Tetragonal Pb3Ti2O7 from first principles

Pb3Ti2O7 was derived from Pb3Zr2S7 (I4/mmm; itself made from Ba3Zr2S7 by substitution) by replacing S by O, then replacing Zr by Ti.

How was it computed?
The geometry is from PBEsol (VASP, 520 eV cutoff) under symmetry constraints. Single-point runs followed with LAK (VASP). Values from the machine-learned potential SevenNet-l3i5 follow a separate relaxation.

Computing times, on virtual CPUs of a shared server
Method | k-points | One run
PBEsol (VASP) | 7×7×7 | 5.6 min on 1 CPU
LAK (VASP) | 7×7×7 | 2.9 min on 4 CPUs
SevenNet-l3i5 | n/a | under 1 s on 1 CPU
One run is the wall time to compute the 12-atom cell from scratch, at fixed geometry with those k-points, plus any analysis of its bands, orbitals and charges, which differs between methods.

A machine-learned potential finds that this structure, once disturbed, distorts and gains at least 38 meV per atom. Spin-orbit coupling is left out of the properties listed below, though the crystal holds Pb.

What does the calculation predict?
Property | Method and value
Band gap (eV) | PBEsol gives 1.42, LAK gives 2.03
Formation energy (eV/atom) | PBEsol gives −2.162, SevenNet-l3i5 gives −2.060
Volume per atom (Å³) | PBEsol gives 13.12, SevenNet-l3i5 gives 13.70
Harmonic-mean electron mass (m_e) | PBEsol gives 0.653
Harmonic-mean hole mass (m_e) | PBEsol gives 0.44

In PBEsol the gap is indirect; the valence edge is mainly O p and Pb s; the conduction edge is mainly Ti d.

What is known of its stability?
At 0 K, SevenNet-l3i5 finds it unstable, with imaginary vibration at the zone centre (down to 143i cm⁻¹).

Where are the atoms?
data_Pb3Ti2O7
_symmetry_space_group_name_H-M 'I4/mmm'
_symmetry_Int_Tables_number 139
_cell_length_a 3.907
_cell_length_b 3.907
_cell_length_c 20.627
_cell_angle_alpha 90
_cell_angle_beta 90
_cell_angle_gamma 90
loop_
_atom_site_label
_atom_site_fract_x
_atom_site_fract_y
_atom_site_fract_z
O1 0 0.5 0.0957
O2 0 0 0.5
O3 0 0 0.3086
Ti1 0 0 0.4033
Pb1 0 0 0.1861
Pb2 0 0 0